Relaxed structures: MoVPt2Se8

In MoVPt2Se8, every Se atom was replaced by S or Te. Each began in the structure of MoVPt2Se8, and the atoms and the lattice relaxed within its symmetry.

MoVPt2Se8 (P2), spin-polarized, relaxed in r2SCAN+rVV10 (VASP) (doubtful):
{"group": "P2", "cell": {"a": 5.985, "b": 6.948, "c": 6.231, "beta": 90.14}, "sites": [["Mo", "1a", 0, 0.4437, 0], ["Pt", "1a", 0, 0.0179, 0], ["Pt", "1b", 0, 0.7377, 0.5], ["Se", "2e", 0.2194, 0.7457, 0.1599], ["Se", "2e", 0.223, 0.0059, 0.6586], ["Se", "2e", 0.2659, 0.5038, 0.6846], ["Se", "2e", 0.2761, 0.248, 0.1843], ["V", "1b", 0, 0.294, 0.5]]}

MoVPt2Se8 (P2), spin-polarized, relaxed in rev-vdW-DF2 (VASP):
{"group": "P2", "cell": {"a": 5.823, "b": 6.97, "c": 6.205, "beta": 90.19}, "sites": [["Mo", "1a", 0, 0.4423, 0], ["Pt", "1a", 0, 0.0189, 0], ["Pt", "1b", 0, 0.7354, 0.5], ["Se", "2e", 0.2264, 0.0106, 0.6547], ["Se", "2e", 0.2278, 0.7428, 0.1565], ["Se", "2e", 0.2778, 0.5007, 0.6849], ["Se", "2e", 0.2827, 0.246, 0.1936], ["V", "1b", 0, 0.303, 0.5]]}

MoVPt2S8 (P2), spin-polarized, relaxed in rev-vdW-DF2 (VASP):
{"group": "P2", "cell": {"a": 5.534, "b": 6.676, "c": 5.929, "beta": 90.16}, "sites": [["Mo", "1a", 0, 0.4456, 0], ["Pt", "1a", 0, 0.0154, 0], ["Pt", "1b", 0, 0.7386, 0.5], ["S", "2e", 0.2243, 0.0095, 0.6564], ["S", "2e", 0.2265, 0.7448, 0.1583], ["S", "2e", 0.2718, 0.4994, 0.6811], ["S", "2e", 0.2759, 0.2462, 0.1913], ["V", "1b", 0, 0.3005, 0.5]]}

MoVPt2Te8 (P2), spin-polarized, relaxed in rev-vdW-DF2 (VASP):
{"group": "P2", "cell": {"a": 6.225, "b": 7.442, "c": 6.684, "beta": 90.32}, "sites": [["Mo", "1a", 0, 0.56, 0], ["Pt", "1a", 0, 0.9763, 0], ["Pt", "1b", 0, 0.2684, 0.5], ["Te", "2e", 0.2216, 0.2594, 0.8463], ["Te", "2e", 0.2225, 0.9883, 0.3476], ["Te", "2e", 0.2813, 0.4962, 0.3133], ["Te", "2e", 0.2872, 0.7561, 0.8068], ["V", "1b", 0, 0.6954, 0.5]]}

MoVPt2S8 (P2), held on the lattice of MoVPt2Se8, spin-polarized, relaxed in rev-vdW-DF2 (VASP):
{"group": "P2", "cell": {"a": 5.824, "b": 6.97, "c": 6.205, "beta": 90.2}, "sites": [["Mo", "1a", 0, 0.444, 0], ["Pt", "1a", 0, 0.0125, 0], ["Pt", "1b", 0, 0.7431, 0.5], ["S", "2e", 0.203, 0.7451, 0.1615], ["S", "2e", 0.2033, 0.0091, 0.6605], ["S", "2e", 0.2468, 0.5004, 0.6797], ["S", "2e", 0.2527, 0.2454, 0.1877], ["V", "1b", 0, 0.3002, 0.5]]}
